Crystal record: Ho9V4Ge (P63/mmc)

The starting structure is that of Hf9Mo4Ge (P63/mmc), with Hf replaced by Ho, and Mo replaced by V.

Method
VASP relaxed the atoms and the lattice in PBE, with PBE PAW potentials (V_pv, Ge_d, Ho_3), a 520 eV cutoff, Gaussian smearing of 0.1 eV and 4×4×3 k-points along the computed cell's own vectors. The spins are collinear and spin–orbit coupling is left out, so no moment has an orbital part. An atom's moment is the part within a sphere round it, so the atoms' moments needn't add up to the cell's. In a test, such moments on V to Ni lay typically 0.2 to 0.4 μB from measured ordered moments. In a test, a search of spin orders like the one below ended with antiparallel spins for three in four known antiferromagnets, and with parallel ones for seven in eight ferromagnets.

Computing times, on virtual CPUs of a shared Intel Xeon server
Method | k-points | Work | Runs | Total CPU time
PBE (VASP) | 4×4×3 | 1 cell of 28 atoms, relaxed | 5 | 15 h
A total includes any relaxation, mostly from another method's geometry, and further runs for band edges, spin states, other properties or references, whose cells and meshes can differ.

A machine-learned potential finds that the relaxed structure, once disturbed, distorts and gains about 7 meV per atom or more. The 4f electrons of Ho are frozen in the core, as in Ho³⁺, so no computed moment includes theirs. By Hund's rules the free ion has 10 μB, from spin and orbit together, and a crystal's field can lower that. The PBE formation energy is against the pure elements, each relaxed by the same method, and has no fitted corrections. In a test on known compounds, such values lay typically 0.05 eV per atom from measured enthalpies, and over 0.18 in one case of ten.

Structure
The crystal is hexagonal (P63/mmc). Its 28-atom cell in extended XYZ format, in Å:
28
Lattice="9.1147 0 0 -4.5574 7.8936 0 0 0 9.7728" pbc="T T T"
V 0 0 4.886
V 0 0 0
V 3.382 7.215 7.33
V 1.176 0.679 2.443
V -3.382 7.215 7.33
V 7.939 0.679 2.443
V 0 1.358 7.33
V 4.557 6.536 2.443
Ge 4.557 2.631 7.33
Ge 0 5.262 2.443
Ho -1.74 4.258 7.33
Ho 6.297 3.636 2.443
Ho 1.74 4.258 7.33
Ho 2.818 3.636 2.443
Ho 0 7.271 7.33
Ho 4.557 0.622 2.443
Ho 2.73 1.576 5.366
Ho 1.828 6.318 4.407
Ho 6.385 1.576 5.366
Ho 1.828 6.318 0.479
Ho -1.828 6.318 4.407
Ho 2.73 1.576 9.294
Ho 4.557 4.742 5.366
Ho -1.828 6.318 0.479
Ho 0 3.152 4.407
Ho 6.385 1.576 9.294
Ho 0 3.152 0.479
Ho 4.557 4.742 9.294

Spin moments in μB, without the 4f electrons of Ho, in the same order of atoms:
PBE: 1.67 1.67 −0.31 −0.31 −0.31 −0.31 −0.31 −0.31 0.00 0.00 0.10 0.10 0.10 0.10 0.10 0.10 0.00 0.00 0.00 0.00 0.00 0.00 0.00 0.00 0.00 0.00 0.00 0.00

Results
Property | Method and value
Net spin moment of the 28-atom cell, without the 4f electrons of Ho | PBE gives 2.52 μB
Formation energy | PBE gives 0.057 eV/atom
Volume | PBE gives 25.11 Å³ per atom

In PBE the state given has antiparallel spins that don't cancel, and no gap or one of under 0.1 eV. Its spins started with sizes of 2.5 μB on V. The crystal was first relaxed from a start with parallel spins, and one other pattern of signs was then tried at that geometry. The first state is the one given. The other had antiparallel spins that cancel, and lay 20 meV per atom of V above it. An order that wasn't tried may lie lower. The relaxation kept the symmetry of the atoms and their starting spins. Any distortions of under 0.02 Å were then averaged out.

As the formation energy is positive, the crystal is unstable against its elements in this method.